Relaxed structures: BaSrTi2O6

One point defect at a time was put into BaSrTi2O6: O vacancy (site 2 of 4); O vacancy (site 4 of 4); Ti vacancy (6-fold site). The perfect cell has 30 atoms. Its lattice was held, and the atoms relaxed.

BaSrTi2O6 (P4mm), relaxed in PBE (Quantum ESPRESSO):
{"group": "P4mm", "cell": {"a": 3.962, "c": 8.191}, "sites": [["Ba", "1b", 0.5, 0.5, 0.7065], ["O", "1a", 0, 0, 0.221], ["O", "1a", 0, 0, 0.7304], ["O", "2c", 0, 0.5, 0.4614], ["O", "2c", 0, 0.5, 0.9795], ["Sr", "1b", 0.5, 0.5, 0.202], ["Ti", "1a", 0, 0, 0.4419], ["Ti", "1a", 0, 0, 0.9564]]}

A neutral O vacancy (site 2 of 4) in BaSrTi2O6 (P4mm), 30-atom cell, spin-polarized, relaxed in PBE (Quantum ESPRESSO):
{"group": "Cmm2", "cell": {"a": 5.603, "b": 16.808, "c": 8.191}, "sites": [["Ba", "2b", 0, 0.5, 0.2873], ["Ba", "4e", 0, 0.1687, 0.289], ["O", "2a", 0, 0, 0.7854], ["O", "4c", 0.25, 0.25, 0.0206], ["O", "4c", 0.25, 0.25, 0.5491], ["O", "4e", 0, 0.3312, 0.2791], ["O", "4e", 0, 0.3394, 0.7829], ["O", "8f", 0.2463, 0.0818, 0.0355], ["O", "8f", 0.2464, 0.0818, 0.5345], ["Sr", "2b", 0, 0.5, 0.7894], ["Sr", "4e", 0, 0.1718, 0.7905], ["Ti", "2a", 0, 0, 0.0147], ["Ti", "2a", 0, 0, 0.5565], ["Ti", "4e", 0, 0.3336, 0.0387], ["Ti", "4e", 0, 0.3339, 0.5485]]}

A neutral O vacancy (site 4 of 4) in BaSrTi2O6 (P4mm), 30-atom cell, spin-polarized, relaxed in PBE (Quantum ESPRESSO):
{"group": "Cmm2", "cell": {"a": 5.603, "b": 16.808, "c": 8.191}, "sites": [["Ba", "2b", 0, 0.5, 0.2879], ["Ba", "4e", 0, 0.1706, 0.2886], ["O", "2a", 0, 0, 0.2852], ["O", "4c", 0.25, 0.25, 0.0302], ["O", "4c", 0.25, 0.25, 0.5381], ["O", "4e", 0, 0.3294, 0.7837], ["O", "4e", 0, 0.3379, 0.2758], ["O", "8f", 0.2451, 0.0814, 0.0148], ["O", "8f", 0.2459, 0.0816, 0.5545], ["Sr", "2b", 0, 0.5, 0.7885], ["Sr", "4e", 0, 0.1702, 0.7909], ["Ti", "2a", 0, 0, 0.0454], ["Ti", "2a", 0, 0, 0.526], ["Ti", "4e", 0, 0.3332, 0.5531], ["Ti", "4e", 0, 0.3334, 0.0348]]}

A neutral Ti vacancy (6-fold site) in BaSrTi2O6 (P4mm), 30-atom cell, spin-polarized, relaxed in PBE (Quantum ESPRESSO):
{"group": "Cmm2", "cell": {"a": 5.603, "b": 16.808, "c": 8.191}, "sites": [["Ba", "2b", 0, 0.5, 0.2734], ["Ba", "4e", 0, 0.16, 0.2876], ["O", "2a", 0, 0, 0.3178], ["O", "2a", 0, 0, 0.7747], ["O", "4c", 0.25, 0.25, 0.025], ["O", "4c", 0.25, 0.25, 0.5262], ["O", "4e", 0, 0.3219, 0.7744], ["O", "4e", 0, 0.3319, 0.2775], ["O", "8f", 0.2144, 0.4132, 0.0142], ["O", "8f", 0.2476, 0.4149, 0.5481], ["Sr", "2b", 0, 0.5, 0.7973], ["Sr", "4e", 0, 0.158, 0.7987], ["Ti", "2a", 0, 0, 0.5447], ["Ti", "4e", 0, 0.3277, 0.047], ["Ti", "4e", 0, 0.3307, 0.5537]]}
